CdHg4SSe4 (Imm2)

This crystal was built from CdZn4SSe4 (Imm2) by replacing Zn by Hg.

Method
The geometry is from PBE (VASP, 450 eV cutoff) under symmetry constraints. Single-point runs followed with mBJ (VASP). Values from the machine-learned potential PET-MAD-S 1.6 follow a separate relaxation.

Computing times, on virtual CPUs of a shared server
Method | k-points | One run
PBE (VASP) | 7×7×7 | 4.1 min on 4 CPUs
mBJ (VASP) | 7×7×7 | 4 min on 6 CPUs
PET-MAD-S 1.6 | n/a | under 1 s on 1 CPU
One run is the wall time to compute the 10-atom cell from scratch, at fixed geometry with those k-points, plus any analysis of its bands, orbitals and charges, which differs between methods.

Spin-orbit coupling is left out of the properties listed below, though the crystal holds Hg. The formation energy's elemental references include the S8 molecule.

Structure
The crystal is orthorhombic, Imm2 (No. 44), with a = 4.385 Å, b = 21.932 Å, c = 6.200 Å. Its sites are S 2b (0, 1/2, 0.256); Hg 4d (0, 0.4048, 0.003), 4d (0, 0.2006, 0.006); Se 4d (0, 0.0974, 0.247), 4d (0, 0.3022, 0.250); Cd 2a (0, 0, 0.982). Cd has 2 S at 2.60 and 2 Se at 2.70 Å.

Properties
Property | Method and value
Band gap (eV) | PBE gives 0.00, mBJ gives 0.36
Formation energy (eV/atom) | PBE gives −0.275, PET-MAD-S 1.6 gives −0.358
Volume per atom (Å³) | PBE gives 29.82, PET-MAD-S 1.6 gives 28.86
Bulk modulus (GPa) | PET-MAD-S 1.6 gives 48
Harmonic-mean electron mass (m_e) | mBJ gives 0.053
Harmonic-mean hole mass (m_e) | mBJ gives 0.14

It has no band gap in PBE.

Stability
At 0 K, PET-MAD-S 1.6 finds no imaginary vibration in a supercell of 80 atoms.